Relaxed structures: FeN4

Films of FeN4 with (110) faces were cut to different thicknesses. Each has the bulk's composition, and bare surfaces. The in-plane lattice was held at the bulk's, and all atoms relaxed.

The (110) surface of FeN4 (P-1), 3.6 Å film, spin-polarized, relaxed in r2SCAN:
10
Lattice="5.5626 0.0242 0 -0.3844 3.7503 0 0 0 15.8474" pbc="T T F"
N 2.705 1.955 5.222
N 2.289 2.776 5.928
N 0.194 0.635 6.581
Fe 2.087 0.655 6.58
N 4.843 0.733 7.279
N 2.017 0.792 8.569
N 1.103 0.865 9.267
Fe 4.772 0.87 9.268
N 4.186 2.499 9.919
N 3.77 3.32 10.625

The (110) surface of FeN4 (P-1), 3.6 Å film, spin-polarized, relaxed in PBEsol:
10
Lattice="5.4902 0 0 -0.3955 3.7143 0 0 0 15.8474" pbc="T T F"
N 2.76 1.984 5.324
N 2.295 2.838 5.964
N 0.217 0.672 6.609
Fe 2.065 0.688 6.599
N 4.808 0.714 7.335
N 1.956 0.766 8.512
N 1.056 0.808 9.238
Fe 4.698 0.792 9.249
N 4.073 2.356 9.883
N 3.609 3.21 10.524

The (110) surface of FeN4 (P-1), 5.3 Å film, spin-polarized, relaxed in r2SCAN:
15
Lattice="5.5626 0.0242 0 -0.3844 3.7503 0 0 0 17.623" pbc="T T F"
N 0.736 1.566 6.509
N 4.459 2.837 6.611
Fe 2.191 0.572 6.938
N 5.232 1.855 7.128
N 3.422 3.143 7.393
N 3.053 2.092 8.27
N 1.239 3.373 8.6
Fe 4.573 1.016 8.811
N 1.959 2.386 9.023
N 0.146 3.666 9.353
N -0.223 2.616 10.23
N 3.914 0.178 10.495
Fe 1.392 1.436 10.685
N 4.303 2.946 11.012
N 2.847 0.442 11.114

The (110) surface of FeN4 (P-1), 5.3 Å film, spin-polarized, relaxed in PBEsol:
15
Lattice="5.4902 0 0 -0.3955 3.7143 0 0 0 17.623" pbc="T T F"
N 4.436 2.726 6.644
N 0.843 1.485 6.657
Fe 2.242 0.604 7.193
N 5.208 1.772 7.226
N 3.393 3.076 7.396
N 3.001 1.973 8.295
N 1.233 3.347 8.558
Fe 4.509 0.986 8.811
N 1.9 2.34 9.064
N 0.527 0 9.328
N -0.26 2.611 10.227
N 3.81 0.201 10.397
Fe 1.286 1.368 10.43
N 2.685 0.488 10.966
N 4.187 2.962 10.979

The (110) surface of FeN4 (P-1), 7.1 Å film, spin-polarized, relaxed in r2SCAN:
20
Lattice="5.5626 0.0242 0 -0.3844 3.7503 0 0 0 19.3986" pbc="T T F"
N 0.765 1.571 6.575
N 4.48 2.851 6.638
Fe 2.223 0.61 7.007
N 5.236 1.885 7.158
N 3.461 3.209 7.475
N 3.035 2.082 8.279
N 1.268 3.391 8.614
Fe 4.563 1.018 8.759
N 1.965 2.39 9.07
N 0.182 3.721 9.351
N 5.303 2.546 10.048
N 3.905 0.126 10.329
Fe 1.307 1.499 10.639
N 4.218 2.876 10.784
N 2.834 0.434 11.12
N 2.024 3.058 11.924
N 0.634 0.632 12.24
Fe 3.646 1.906 12.392
N 5.104 0.946 12.824
N 1.005 3.416 12.76

The (110) surface of FeN4 (P-1), 7.1 Å film, spin-polarized, relaxed in PBEsol:
20
Lattice="5.4902 0 0 -0.3955 3.7143 0 0 0 19.3986" pbc="T T F"
N 4.436 2.747 6.642
N 0.839 1.5 6.668
Fe 2.231 0.609 7.205
N 5.196 1.791 7.223
N 3.378 3.083 7.376
N 2.993 1.976 8.286
N 1.264 3.372 8.597
Fe 4.504 1.014 8.792
N 1.947 2.365 9.104
N 0.17 3.71 9.363
N 5.218 2.47 10.035
N 3.835 0.101 10.295
Fe 1.278 1.452 10.607
N 4.123 2.809 10.801
N 2.79 0.49 11.113
N 2.009 3.098 12.023
N 0.586 0.675 12.176
Fe 3.552 1.857 12.193
N 4.944 0.967 12.731
N 0.951 3.434 12.757
